Relaxed structures: AlCu

The outermost plane of Al on both faces of a (110) film of AlCu was replaced by Ni, In or Ir. The film has 8 atoms in its cell. They relaxed, at the in-plane lattice that an earlier step gave it.

A (110) film of AlCu, about 8 Å thick, relaxed in PBEsol (VASP):
8
Lattice="3.3538 0 0 0 3.9491 0 0 0 18.8999" pbc="T T F"
Al 0 1.975 6.371
Cu 1.677 0 6.572
Cu 1.677 1.975 8.449
Al 0 0 8.463
Al 0 1.975 10.437
Cu 1.677 0 10.451
Cu 1.677 1.975 12.327
Al 0 0 12.529

A (110) film of AlCu, about 8 Å thick, with Ni for the outermost Al, relaxed in PBEsol (VASP):
8
Lattice="3.3538 0 0 0 3.9491 0 0 0 19.1326" pbc="T T F"
Cu 1.677 0 6.755
Ni 0 1.975 6.954
Al 0 0 8.485
Cu 1.677 1.975 8.699
Cu 1.677 0 10.433
Al 0 1.975 10.648
Ni 0 0 12.179
Cu 1.677 1.975 12.377

A (110) film of AlCu, about 8 Å thick, with In for the outermost Al, relaxed in PBEsol (VASP):
8
Lattice="3.3538 0 0 0 3.9491 0 0 0 19.1326" pbc="T T F"
In 0 1.975 6.019
Cu 1.677 0 6.766
Al 0 0 8.591
Cu 1.677 1.975 8.577
Al 0 1.975 10.541
Cu 1.677 0 10.556
Cu 1.677 1.975 12.366
In 0 0 13.113

A (110) film of AlCu, about 8 Å thick, with Ir for the outermost Al, relaxed in PBEsol (VASP):
8
Lattice="3.3538 0 0 0 3.9491 0 0 0 19.1326" pbc="T T F"
Cu 1.677 0 6.532
Ir 0 1.975 6.815
Al 0 0 8.381
Cu 1.677 1.975 8.779
Cu 1.677 0 10.354
Al 0 1.975 10.752
Ir 0 0 12.317
Cu 1.677 1.975 12.601
